Relaxed structures: Sc2AsSb

In Sc2AsSb, a fraction x of the As atoms was replaced by P. Every composition used one cell of 16 atoms with 4 of these sites, and the atoms and the lattice relaxed.

Sc2AsSb (P4/mmm), relaxed in r2SCAN+SOC:
{"group": "P4/mmm", "cell": {"a": 4.023, "c": 5.695}, "sites": [["As", "1c", 0.5, 0.5, 0], ["Sb", "1b", 0, 0, 0.5], ["Sc", "1a", 0, 0, 0], ["Sc", "1d", 0.5, 0.5, 0.5]]}

Sc2AsSb (P4/mmm), relaxed in HSE06:
{"group": "P4/mmm", "cell": {"a": 4.015, "c": 5.685}, "sites": [["As", "1c", 0.5, 0.5, 0], ["Sb", "1b", 0, 0, 0.5], ["Sc", "1a", 0, 0, 0], ["Sc", "1d", 0.5, 0.5, 0.5]]}

Sc2AsSb (P4/mmm), relaxed in HISS:
{"group": "P4/mmm", "cell": {"a": 4.016, "c": 5.686}, "sites": [["As", "1c", 0.5, 0.5, 0], ["Sb", "1b", 0, 0, 0.5], ["Sc", "1a", 0, 0, 0], ["Sc", "1d", 0.5, 0.5, 0.5]]}

Sc8As3PSb4 (I4/mmm), relaxed in PBEsol:
{"group": "I4/mmm", "cell": {"a": 7.922, "c": 11.214}, "sites": [["As", "2b", 0, 0, 0.5], ["As", "4c", 0, 0.5, 0], ["P", "2a", 0, 0, 0], ["Sb", "8f", 0.25, 0.25, 0.25], ["Sc", "4d", 0, 0.5, 0.25], ["Sc", "4e", 0, 0, 0.2459], ["Sc", "8h", 0.247, 0.247, 0]]}

Sc8As3PSb4 (I4/mmm), relaxed in r2SCAN+SOC:
{"group": "I4/mmm", "cell": {"a": 8.022, "c": 11.355}, "sites": [["As", "2a", 0, 0, 0], ["As", "4c", 0, 0.5, 0], ["P", "2b", 0, 0, 0.5], ["Sb", "8f", 0.25, 0.25, 0.25], ["Sc", "4d", 0, 0.5, 0.25], ["Sc", "4e", 0, 0, 0.2538], ["Sc", "8h", 0.2474, 0.2474, 0.5]]}

Sc8As3PSb4 (I4/mmm), relaxed in HSE06:
{"group": "I4/mmm", "cell": {"a": 8.004, "c": 11.335}, "sites": [["As", "2b", 0, 0, 0.5], ["As", "4c", 0, 0.5, 0], ["P", "2a", 0, 0, 0], ["Sb", "8f", 0.25, 0.25, 0.25], ["Sc", "4d", 0, 0.5, 0.25], ["Sc", "4e", 0, 0, 0.2461], ["Sc", "8h", 0.2474, 0.2474, 0]]}

Sc4AsPSb2 (P4/mmm), relaxed in r2SCAN:
{"group": "P4/mmm", "cell": {"a": 5.656, "c": 5.663}, "sites": [["As", "1c", 0.5, 0.5, 0], ["P", "1a", 0, 0, 0], ["Sb", "2e", 0, 0.5, 0.5], ["Sc", "1b", 0, 0, 0.5], ["Sc", "1d", 0.5, 0.5, 0.5], ["Sc", "2f", 0, 0.5, 0]]}

Sc4AsPSb2 (P4/mmm), relaxed in PBEsol:
{"group": "P4/mmm", "cell": {"a": 5.585, "c": 5.59}, "sites": [["As", "1c", 0.5, 0.5, 0], ["P", "1a", 0, 0, 0], ["Sb", "2e", 0, 0.5, 0.5], ["Sc", "1b", 0, 0, 0.5], ["Sc", "1d", 0.5, 0.5, 0.5], ["Sc", "2f", 0, 0.5, 0]]}

Sc4AsPSb2 (P4/mmm), relaxed in r2SCAN+SOC:
{"group": "P4/mmm", "cell": {"a": 5.656, "c": 5.661}, "sites": [["As", "1c", 0.5, 0.5, 0], ["P", "1a", 0, 0, 0], ["Sb", "2e", 0, 0.5, 0.5], ["Sc", "1b", 0, 0, 0.5], ["Sc", "1d", 0.5, 0.5, 0.5], ["Sc", "2f", 0, 0.5, 0]]}

Sc4AsPSb2 (P4/mmm), relaxed in HSE06:
{"group": "P4/mmm", "cell": {"a": 5.642, "c": 5.651}, "sites": [["As", "1c", 0.5, 0.5, 0], ["P", "1a", 0, 0, 0], ["Sb", "2e", 0, 0.5, 0.5], ["Sc", "1b", 0, 0, 0.5], ["Sc", "1d", 0.5, 0.5, 0.5], ["Sc", "2f", 0, 0.5, 0]]}

Sc4AsPSb2 (P4/mmm), relaxed in HISS:
{"group": "P4/mmm", "cell": {"a": 5.643, "c": 5.652}, "sites": [["As", "1c", 0.5, 0.5, 0], ["P", "1a", 0, 0, 0], ["Sb", "2e", 0, 0.5, 0.5], ["Sc", "1b", 0, 0, 0.5], ["Sc", "1d", 0.5, 0.5, 0.5], ["Sc", "2f", 0, 0.5, 0]]}

Sc8AsP3Sb4 (I4/mmm), relaxed in PBEsol:
{"group": "I4/mmm", "cell": {"a": 7.872, "c": 11.144}, "sites": [["As", "2b", 0, 0, 0.5], ["P", "2a", 0, 0, 0], ["P", "4c", 0, 0.5, 0], ["Sb", "8f", 0.25, 0.25, 0.25], ["Sc", "4d", 0, 0.5, 0.25], ["Sc", "4e", 0, 0, 0.2459], ["Sc", "8h", 0.2471, 0.2471, 0]]}

Sc8AsP3Sb4 (I4/mmm), relaxed in r2SCAN+SOC:
{"group": "I4/mmm", "cell": {"a": 7.973, "c": 11.288}, "sites": [["As", "2b", 0, 0, 0.5], ["P", "2a", 0, 0, 0], ["P", "4c", 0, 0.5, 0], ["Sb", "8f", 0.25, 0.25, 0.25], ["Sc", "4d", 0, 0.5, 0.25], ["Sc", "4e", 0, 0, 0.2462], ["Sc", "8h", 0.2475, 0.2475, 0]]}

Sc8AsP3Sb4 (I4/mmm), relaxed in HSE06:
{"group": "I4/mmm", "cell": {"a": 7.953, "c": 11.266}, "sites": [["As", "2b", 0, 0, 0.5], ["P", "2a", 0, 0, 0], ["P", "4c", 0, 0.5, 0], ["Sb", "8f", 0.25, 0.25, 0.25], ["Sc", "4d", 0, 0.5, 0.25], ["Sc", "4e", 0, 0, 0.2461], ["Sc", "8h", 0.2474, 0.2474, 0]]}

Sc2PSb (P4/mmm), relaxed in r2SCAN:
{"group": "P4/mmm", "cell": {"a": 3.975, "c": 5.629}, "sites": [["P", "1c", 0.5, 0.5, 0], ["Sb", "1b", 0, 0, 0.5], ["Sc", "1a", 0, 0, 0], ["Sc", "1d", 0.5, 0.5, 0.5]]}

Sc2PSb (P4/mmm), relaxed in r2SCAN+SOC:
{"group": "P4/mmm", "cell": {"a": 3.974, "c": 5.627}, "sites": [["P", "1c", 0.5, 0.5, 0], ["Sb", "1b", 0, 0, 0.5], ["Sc", "1a", 0, 0, 0], ["Sc", "1d", 0.5, 0.5, 0.5]]}

Sc2PSb (P4/mmm), relaxed in HSE06:
{"group": "P4/mmm", "cell": {"a": 3.964, "c": 5.616}, "sites": [["P", "1c", 0.5, 0.5, 0], ["Sb", "1b", 0, 0, 0.5], ["Sc", "1a", 0, 0, 0], ["Sc", "1d", 0.5, 0.5, 0.5]]}

Sc2PSb (P4/mmm), relaxed in HISS:
{"group": "P4/mmm", "cell": {"a": 3.965, "c": 5.618}, "sites": [["P", "1c", 0.5, 0.5, 0], ["Sb", "1b", 0, 0, 0.5], ["Sc", "1a", 0, 0, 0], ["Sc", "1d", 0.5, 0.5, 0.5]]}
